Relaxed structures: Li2Ga

In Li2Ga, every Ga atom was replaced by Mg, Al, Zn or Ge. Each began in the structure of Li2Ga, and the atoms and the lattice relaxed within its symmetry.

Li2Ga (Cmcm), relaxed in OFR2 (VASP):
{"group": "Cmcm", "cell": {"a": 4.466, "b": 9.339, "c": 4.277}, "sites": [["Ga", "4c", 0, 0.4239, 0.75], ["Li", "4c", 0, 0.0872, 0.75], ["Li", "4c", 0, 0.257, 0.25]]}

Li2Mg (Cmcm), relaxed in PBEsol (our DFT code):
{"group": "Cmcm", "cell": {"a": 4.882, "b": 10.133, "c": 4.91}, "sites": [["Li", "4c", 0, 0.0883, 0.25], ["Li", "4c", 0, 0.253, 0.75], ["Mg", "4c", 0, 0.4129, 0.25]]}

Li2Mg (Cmcm), relaxed in HSE06 (our DFT code):
{"group": "Cmcm", "cell": {"a": 4.88, "b": 10.32, "c": 4.929}, "sites": [["Li", "4c", 0, 0.0893, 0.25], ["Li", "4c", 0, 0.2535, 0.75], ["Mg", "4c", 0, 0.4123, 0.25]]}

Li2Al (Cmcm), relaxed in PBEsol (our DFT code):
{"group": "Cmcm", "cell": {"a": 4.576, "b": 9.532, "c": 4.442}, "sites": [["Al", "4c", 0, 0.4231, 0.75], ["Li", "4c", 0, 0.0903, 0.75], ["Li", "4c", 0, 0.2579, 0.25]]}

Li2Al (Cmcm), relaxed in OFR2 (VASP):
{"group": "Cmcm", "cell": {"a": 4.58, "b": 9.556, "c": 4.445}, "sites": [["Al", "4c", 0, 0.4241, 0.75], ["Li", "4c", 0, 0.0914, 0.75], ["Li", "4c", 0, 0.2577, 0.25]]}

Li2Al (Cmcm), relaxed in HSE06 (our DFT code):
{"group": "Cmcm", "cell": {"a": 4.581, "b": 9.707, "c": 4.428}, "sites": [["Al", "4c", 0, 0.425, 0.75], ["Li", "4c", 0, 0.0901, 0.75], ["Li", "4c", 0, 0.2594, 0.25]]}

Li2Zn (Cmcm), relaxed in PBEsol (our DFT code):
{"group": "Cmcm", "cell": {"a": 4.5, "b": 9.197, "c": 4.378}, "sites": [["Li", "4c", 0, 0.086, 0.75], ["Li", "4c", 0, 0.2551, 0.25], ["Zn", "4c", 0, 0.4271, 0.75]]}

Li2Zn (Cmcm), relaxed in r2SCAN (our DFT code):
{"group": "Cmcm", "cell": {"a": 4.549, "b": 9.249, "c": 4.419}, "sites": [["Li", "4c", 0, 0.086, 0.75], ["Li", "4c", 0, 0.2556, 0.25], ["Zn", "4c", 0, 0.429, 0.75]]}

Li2Zn (Cmcm), relaxed in OFR2 (VASP):
{"group": "Cmcm", "cell": {"a": 4.487, "b": 9.295, "c": 4.334}, "sites": [["Li", "4c", 0, 0.0858, 0.75], ["Li", "4c", 0, 0.256, 0.25], ["Zn", "4c", 0, 0.4279, 0.75]]}

Li2Zn (Cmcm), relaxed in HSE06 (our DFT code):
{"group": "Cmcm", "cell": {"a": 4.563, "b": 9.351, "c": 4.523}, "sites": [["Li", "4c", 0, 0.0861, 0.75], ["Li", "4c", 0, 0.2557, 0.25], ["Zn", "4c", 0, 0.4302, 0.75]]}

Li2Ge (Cmcm), unstable to distortion according to a learned potential, relaxed in LDA (VASP):
{"group": "Cmcm", "cell": {"a": 4.43, "b": 8.466, "c": 4.577}, "sites": [["Ge", "4c", 0, 0.4197, 0.25], ["Li", "4c", 0, 0.0861, 0.25], ["Li", "4c", 0, 0.256, 0.75]]}

Li2Ge (Cmcm), unstable to distortion according to a learned potential, relaxed in r2SCAN (our DFT code):
{"group": "Cmcm", "cell": {"a": 4.524, "b": 8.67, "c": 4.667}, "sites": [["Ge", "4c", 0, 0.4216, 0.25], ["Li", "4c", 0, 0.0854, 0.25], ["Li", "4c", 0, 0.2565, 0.75]]}

Li2Ge (Cmcm), unstable to distortion according to a learned potential, relaxed in OFR2 (VASP):
{"group": "Cmcm", "cell": {"a": 4.516, "b": 8.592, "c": 4.647}, "sites": [["Ge", "4c", 0, 0.421, 0.25], ["Li", "4c", 0, 0.0873, 0.25], ["Li", "4c", 0, 0.2565, 0.75]]}

Li2Ge (Cmcm), unstable to distortion according to a learned potential, relaxed in HSE06 (our DFT code):
{"group": "Cmcm", "cell": {"a": 4.532, "b": 8.592, "c": 4.755}, "sites": [["Ge", "4c", 0, 0.4248, 0.25], ["Li", "4c", 0, 0.0884, 0.25], ["Li", "4c", 0, 0.2564, 0.75]]}

Li2Al (Cmcm), held on the lattice of Li2Ga, relaxed in PBEsol (our DFT code):
{"group": "Cmcm", "cell": {"a": 4.478, "b": 9.317, "c": 4.303}, "sites": [["Al", "4c", 0, 0.4206, 0.75], ["Li", "4c", 0, 0.0907, 0.75], ["Li", "4c", 0, 0.2566, 0.25]]}

Li2Al (Cmcm), held on the lattice of Li2Ga, relaxed in r2SCAN (our DFT code):
{"group": "Cmcm", "cell": {"a": 4.516, "b": 9.381, "c": 4.319}, "sites": [["Al", "4c", 0, 0.4226, 0.75], ["Li", "4c", 0, 0.0913, 0.75], ["Li", "4c", 0, 0.2577, 0.25]]}

Li2Al (Cmcm), held on the lattice of Li2Ga, relaxed in OFR2 (VASP):
{"group": "Cmcm", "cell": {"a": 4.467, "b": 9.3, "c": 4.281}, "sites": [["Al", "4c", 0, 0.4215, 0.75], ["Li", "4c", 0, 0.0927, 0.75], ["Li", "4c", 0, 0.2564, 0.25]]}

Li2Al (Cmcm), held on the lattice of Li2Ga, relaxed in HSE06 (our DFT code):
{"group": "Cmcm", "cell": {"a": 4.5, "b": 9.501, "c": 4.315}, "sites": [["Al", "4c", 0, 0.4229, 0.75], ["Li", "4c", 0, 0.0905, 0.75], ["Li", "4c", 0, 0.2583, 0.25]]}
